Relaxed structures: H5As3O10

Sheets with different numbers of (010) layers were taken from layered H5As3O10, stacked as in the bulk. Each sheet stands free in vacuum, and its atoms and in-plane lattice relaxed.

H5As3O10 (P-1), relaxed in rev-vdW-DF2 (VASP):
{"group": "P-1", "cell": {"a": 4.737, "b": 5.712, "c": 7.226, "alpha": 100.94, "beta": 96.76, "gamma": 102.44}, "sites": [["As", "1h", 0.5, 0.5, 0.5], ["As", "2i", 0.1068, 0.7603, 0.7719], ["H", "1c", 0, 0.5, 0], ["H", "2i", 0.2251, 0.1706, 0.9008], ["H", "2i", 0.4472, 0.7983, 0.326], ["O", "2i", 0.0116, 0.2972, 0.0224], ["O", "2i", 0.1761, 0.2283, 0.3987], ["O", "2i", 0.3157, 0.6982, 0.3956], ["O", "2i", 0.33, 0.0589, 0.8223], ["O", "2i", 0.3324, 0.5642, 0.7247]]}

A sheet of H5As3O10 (P-1), 1 layer, relaxed in rev-vdW-DF2 (VASP):
18
Lattice="4.6371 -0.4275 0 -1.4772 7.0732 0 0 0 20.2936" pbc="T T F"
O 2.42 0.905 7.208
H 1.699 1.577 7.261
O -0.055 2.276 8.643
As 3.185 0.825 8.778
H 1.834 4.493 8.756
O 2.119 3.563 8.957
O 2.188 6.292 9.023
O 2.006 1.189 10
As 1.033 2.775 10.147
H 2.613 6.098 10.147
O 0.06 4.362 10.294
O -0.053 1.988 11.337
O 3.038 5.904 11.271
H 0.232 1.057 11.538
As 3.519 4.298 11.516
O 2.121 3.274 11.651
H 0.368 3.973 13.033
O -0.354 4.645 13.085

A sheet of H5As3O10 (P-1), 2 layers, relaxed in rev-vdW-DF2 (VASP):
36
Lattice="4.6994 -0.0856 0 -0.9728 7.1193 0 0 0 25.7318" pbc="T T F"
H 2.208 2.157 7.041
O 2.773 1.352 7.057
As 3.444 1.221 8.668
O 0.04 2.447 8.657
H 1.698 4.639 8.746
O 3.006 6.712 8.75
O 2.147 3.803 9
O 2.189 1.344 9.843
H 2.996 6.418 9.769
As 1.129 2.868 10.184
O 0.094 4.4 10.461
O 0.105 1.865 11.244
O 2.835 6.043 11.183
O 2.252 3.279 11.626
As 3.467 4.524 11.564
H 0.677 1.249 11.78
H 1.605 6.768 11.932
O 1.885 0.073 12.559
O -0.556 4.555 13.173
H 3.451 4.893 13.8
H 0.651 3.379 13.952
O 3.776 1.263 14.106
As 2.561 0.018 14.168
O 1.223 2.763 14.488
O 2.22 5.618 14.549
O 1.235 0.227 15.271
As 0.2 1.759 15.547
O 3.839 3.199 15.888
H 2.059 5.243 15.963
O 3.881 0.739 16.731
O 2.05 4.95 16.982
H 3.358 7.023 16.986
O 1.288 2.181 17.075
As 2.584 3.321 17.064
H 3.82 2.385 18.691
O 3.255 3.191 18.675
